Computed properties of Y5Ge2O12 (C2/m)

The starting structure is a calculated one from the Alexandria database (agm003368166).

Method
We optimised the atoms and lattice with plane-wave r2SCAN in VASP, keeping the symmetry. For comparison we relaxed it with the machine-learned potential MACE-MPA-0.

Computing times, on virtual CPUs of a shared Intel Xeon server
Method | k-points | One run
r2SCAN (VASP) | 6×6×5 | 4.3 min on 16 CPUs
MS-B86bl (VASP) | 6×6×5 | 4.7 min on 12 CPUs
MACE-MPA-0 | n/a | under 1 s on 1 CPU
One run is the wall time to compute the 19-atom cell from scratch, at fixed geometry with those k-points, plus any analysis of its bands, orbitals and charges, which differs between methods.

The density of states is a broadened average over interpolated bands, and can be 20% or more from the value at the Fermi level itself. The k-mesh alone can make changes of about 3% in the density of states, so its trend here is hardly resolved.

Structure
data_Y5Ge2O12
_symmetry_space_group_name_H-M 'C2/m'
_symmetry_Int_Tables_number 12
_cell_length_a 12.241
_cell_length_b 5.731
_cell_length_c 7.203
_cell_angle_alpha 90
_cell_angle_beta 107.12
_cell_angle_gamma 90
loop_
_atom_site_label
_atom_site_fract_x
_atom_site_fract_y
_atom_site_fract_z
O1 0 0 0.6784
O2 0.5005 0 0.3211
O3 0.1531 0.2495 0.0755
O4 0.1594 0.2594 0.5805
Ge1 0 0.2442 0.5
Y1 0 0 0
Y2 0.306 0 0.1433
Y3 0.306 0 0.6631

Stability
At 0 K, MACE-MPA-0 finds no imaginary vibration in a supercell of 76 atoms.

Properties
Property | Method and value
Formation energy (eV/atom) | r2SCAN gives −3.208, MACE-MPA-0 gives −3.067
Volume per atom (Å³) | r2SCAN gives 12.71, MACE-MPA-0 gives 13.29
Bulk modulus (GPa) | MACE-MPA-0 gives 148
Density of states within 0.4 eV of E_F (states/eV per atom) | r2SCAN gives 0.64

It has no band gap in r2SCAN, and the states at the Fermi level are mainly O p. The hybrid HSE06 in the program VASP has no result, as it failed a test of convergence.